VWSi2 (Pmmm)

This crystal was built from ZrTiSi2 (Pmm2; itself made from TiSi by substitution) by replacing Zr by V, then replacing Ti by W.

The geometry is from LDA (VASP, 500 eV cutoff) under symmetry constraints. Values from the machine-learned potential PET-MAD-S 1.6 and SCAN (VASP) follow a separate relaxation.

Computing times, on virtual CPUs of a shared server
Method | k-points | One run
LDA (VASP) | 12×11×10 | 1.9 min on 1 CPU
SCAN (VASP) | 12×11×10 | 2.5 min on 4 CPUs
PET-MAD-S 1.6 | n/a | under 1 s on 1 CPU
One run is the wall time to compute the 4-atom cell from scratch, at fixed geometry with those k-points, plus any analysis of its bands, orbitals and charges, which differs between methods.

A machine-learned potential finds that this structure, once disturbed, distorts and gains at least 90 meV per atom. The density of states is a broadened average over interpolated bands, and can be 20% or more from the value at the Fermi level itself. The Fermi velocity is from interpolated bands, which at times puts it 10 to 20% too low.

data_VWSi2
_symmetry_space_group_name_H-M 'Pmmm'
_symmetry_Int_Tables_number 47
_cell_length_a 3.173
_cell_length_b 3.847
_cell_length_c 4.336
_cell_angle_alpha 90
_cell_angle_beta 90
_cell_angle_gamma 90
loop_
_atom_site_label
_atom_site_fract_x
_atom_site_fract_y
_atom_site_fract_z
Si1 0 0.5 0.5
Si2 0.5 0.5 0
W1 0.5 0 0.5
V1 0 0 0

Property | LDA | PET-MAD-S 1.6 | SCAN
Formation energy (eV/atom) | −0.144 | −0.053 | −0.057
Volume per atom (Å³) | 13.23 | 13.37 | 13.40
Bulk modulus (GPa) | 218 | 197 | n/a
Density of states at E_F (states/eV per atom) | 0.66 | n/a | 0.63
Shear modulus (GPa) | 96 | 88 | n/a
Debye temperature from elasticity (K) | 456 | 438 | n/a
Highest phonon at Γ (cm⁻¹) | 418 | 412 | n/a
Mean Fermi velocity (10⁵ m/s) | 5.2 | n/a | 5.3

It has no band gap in LDA, and the states at the Fermi level are mainly V d and W d.

At 0 K, LDA finds it unstable, with imaginary vibration at the zone centre (down to 137i cm⁻¹).